Relaxed structures: Zr2WTi2C5

In Zr2WTi2C5, one C atom in 20 (next to 6 Ti) was replaced by B, Si or P. All runs used one cell of 40 atoms, in which the atoms and the lattice relaxed.

Zr2WTi2C5 (R-3m), relaxed in r2SCAN:
{"group": "R-3m", "cell": {"a": 3.17, "c": 38.889}, "sites": [["C", "3a", 0, 0, 0], ["C", "6c", 0, 0, 0.1979], ["C", "6c", 0, 0, 0.3967], ["Ti", "6c", 0, 0, 0.302], ["W", "3b", 0, 0, 0.5], ["Zr", "6c", 0, 0, 0.0985]]}

Zr2WTi2C5 (R-3m), relaxed in PBEsol:
{"group": "R-3m", "cell": {"a": 3.146, "c": 38.599}, "sites": [["C", "3a", 0, 0, 0], ["C", "6c", 0, 0, 0.198], ["C", "6c", 0, 0, 0.3965], ["Ti", "6c", 0, 0, 0.302], ["W", "3b", 0, 0, 0.5], ["Zr", "6c", 0, 0, 0.0985]]}

Zr2WTi2C5 (R-3m), relaxed in HSE06:
{"group": "R-3m", "cell": {"a": 3.153, "c": 38.698}, "sites": [["C", "3a", 0, 0, 0], ["C", "6c", 0, 0, 0.198], ["C", "6c", 0, 0, 0.3966], ["Ti", "6c", 0, 0, 0.3019], ["W", "3b", 0, 0, 0.5], ["Zr", "6c", 0, 0, 0.0986]]}

B substituting for C (next to 6 Ti) in Zr2WTi2C5 (R-3m), 1 in 20, relaxed in r2SCAN:
{"group": "R-3m", "cell": {"a": 6.354, "c": 38.94}, "sites": [["B", "3a", 0, 0, 0], ["C", "6c", 0, 0, 0.1978], ["C", "6c", 0, 0, 0.3968], ["C", "9e", 0, 0.5, 0], ["C", "18h", 0.0002, 0.5001, 0.8022], ["C", "18h", 0.0007, 0.5003, 0.397], ["Ti", "6c", 0, 0, 0.3019], ["Ti", "18h", 0.0059, 0.5029, 0.3014], ["W", "3b", 0, 0, 0.5], ["W", "9d", 0, 0.5, 0.5], ["Zr", "6c", 0, 0, 0.0983], ["Zr", "18h", 0.0008, 0.5004, 0.9012]]}

B substituting for C (next to 6 Ti) in Zr2WTi2C5 (R-3m), 1 in 20, relaxed in PBEsol:
{"group": "R-3m", "cell": {"a": 6.306, "c": 38.642}, "sites": [["B", "3a", 0, 0, 0], ["C", "6c", 0, 0, 0.1979], ["C", "6c", 0, 0, 0.3965], ["C", "9e", 0, 0.5, 0], ["C", "18h", 0.0003, 0.5001, 0.8021], ["C", "18h", 0.0004, 0.5002, 0.3967], ["Ti", "6c", 0, 0, 0.3019], ["Ti", "18h", 0.0065, 0.5032, 0.3014], ["W", "3b", 0, 0, 0.5], ["W", "9d", 0, 0.5, 0.5], ["Zr", "6c", 0, 0, 0.0983], ["Zr", "18h", 0.0009, 0.5004, 0.9013]]}

B substituting for C (next to 6 Ti) in Zr2WTi2C5 (R-3m), 1 in 20, relaxed in HSE06:
{"group": "R-3m", "cell": {"a": 6.322, "c": 38.745}, "sites": [["B", "3a", 0, 0, 0], ["C", "6c", 0, 0, 0.1979], ["C", "6c", 0, 0, 0.3967], ["C", "9e", 0, 0.5, 0], ["C", "18h", 0.0002, 0.5001, 0.8021], ["C", "18h", 0.0007, 0.5003, 0.397], ["Ti", "6c", 0, 0, 0.3018], ["Ti", "18h", 0.0057, 0.5029, 0.3014], ["W", "3b", 0, 0, 0.5], ["W", "9d", 0, 0.5, 0.5], ["Zr", "6c", 0, 0, 0.0985], ["Zr", "18h", 0.0009, 0.5004, 0.9012]]}

Si substituting for C (next to 6 Ti) in Zr2WTi2C5 (R-3m), 1 in 20, relaxed in r2SCAN:
{"group": "R-3m", "cell": {"a": 6.398, "c": 39.132}, "sites": [["C", "6c", 0, 0, 0.1973], ["C", "6c", 0, 0, 0.3981], ["C", "9e", 0, 0.5, 0], ["C", "18h", 0.0008, 0.5004, 0.8025], ["C", "18h", 0.0022, 0.5011, 0.3978], ["Si", "3a", 0, 0, 0], ["Ti", "6c", 0, 0, 0.3012], ["Ti", "18h", 0.0214, 0.5107, 0.2997], ["W", "3b", 0, 0, 0.5], ["W", "9d", 0, 0.5, 0.5], ["Zr", "6c", 0, 0, 0.0988], ["Zr", "18h", 0.0025, 0.5013, 0.9001]]}

Si substituting for C (next to 6 Ti) in Zr2WTi2C5 (R-3m), 1 in 20, relaxed in PBEsol:
{"group": "R-3m", "cell": {"a": 6.35, "c": 38.816}, "sites": [["C", "6c", 0, 0, 0.1973], ["C", "6c", 0, 0, 0.398], ["C", "9e", 0, 0.5, 0], ["C", "18h", 0.0008, 0.5004, 0.8024], ["C", "18h", 0.0016, 0.5008, 0.3974], ["Si", "3a", 0, 0, 0], ["Ti", "6c", 0, 0, 0.3013], ["Ti", "18h", 0.022, 0.511, 0.2996], ["W", "3b", 0, 0, 0.5], ["W", "9d", 0, 0.5, 0.5], ["Zr", "6c", 0, 0, 0.0987], ["Zr", "18h", 0.0026, 0.5013, 0.9002]]}

Si substituting for C (next to 6 Ti) in Zr2WTi2C5 (R-3m), 1 in 20, relaxed in HSE06:
{"group": "R-3m", "cell": {"a": 6.363, "c": 38.943}, "sites": [["C", "6c", 0, 0, 0.1974], ["C", "6c", 0, 0, 0.398], ["C", "9e", 0, 0.5, 0], ["C", "18h", 0.0008, 0.5004, 0.8024], ["C", "18h", 0.0022, 0.5011, 0.3976], ["Si", "3a", 0, 0, 0], ["Ti", "6c", 0, 0, 0.3011], ["Ti", "18h", 0.0212, 0.5106, 0.2996], ["W", "3b", 0, 0, 0.5], ["W", "9d", 0, 0.5, 0.5], ["Zr", "6c", 0, 0, 0.0989], ["Zr", "18h", 0.0026, 0.5013, 0.9001]]}

P substituting for C (next to 6 Ti) in Zr2WTi2C5 (R-3m), 1 in 20, relaxed in r2SCAN:
{"group": "R-3m", "cell": {"a": 6.392, "c": 39.093}, "sites": [["C", "6c", 0, 0, 0.1973], ["C", "6c", 0, 0, 0.398], ["C", "9e", 0, 0.5, 0], ["C", "18h", 0.0007, 0.5003, 0.8025], ["C", "18h", 0.0022, 0.5011, 0.3976], ["P", "3a", 0, 0, 0], ["Ti", "6c", 0, 0, 0.3011], ["Ti", "18h", 0.0191, 0.5096, 0.3], ["W", "3b", 0, 0, 0.5], ["W", "9d", 0, 0.5, 0.5], ["Zr", "6c", 0, 0, 0.0988], ["Zr", "18h", 0.002, 0.501, 0.9002]]}

P substituting for C (next to 6 Ti) in Zr2WTi2C5 (R-3m), 1 in 20, relaxed in PBEsol:
{"group": "R-3m", "cell": {"a": 6.344, "c": 38.788}, "sites": [["C", "6c", 0, 0, 0.1974], ["C", "6c", 0, 0, 0.3979], ["C", "9e", 0, 0.5, 0], ["C", "18h", 0.0007, 0.5003, 0.8024], ["C", "18h", 0.0019, 0.5009, 0.3973], ["P", "3a", 0, 0, 0], ["Ti", "6c", 0, 0, 0.3012], ["Ti", "18h", 0.019, 0.5095, 0.3], ["W", "3b", 0, 0, 0.5], ["W", "9d", 0, 0.5, 0.5], ["Zr", "6c", 0, 0, 0.0988], ["Zr", "18h", 0.002, 0.501, 0.9003]]}

P substituting for C (next to 6 Ti) in Zr2WTi2C5 (R-3m), 1 in 20, relaxed in HSE06:
{"group": "R-3m", "cell": {"a": 6.358, "c": 38.886}, "sites": [["C", "6c", 0, 0, 0.1973], ["C", "6c", 0, 0, 0.3979], ["C", "9e", 0, 0.5, 0], ["C", "18h", 0.0007, 0.5003, 0.8024], ["C", "18h", 0.002, 0.501, 0.3975], ["P", "3a", 0, 0, 0], ["Ti", "6c", 0, 0, 0.301], ["Ti", "18h", 0.019, 0.5095, 0.2999], ["W", "3b", 0, 0, 0.5], ["W", "9d", 0, 0.5, 0.5], ["Zr", "6c", 0, 0, 0.099], ["Zr", "18h", 0.0021, 0.501, 0.9001]]}
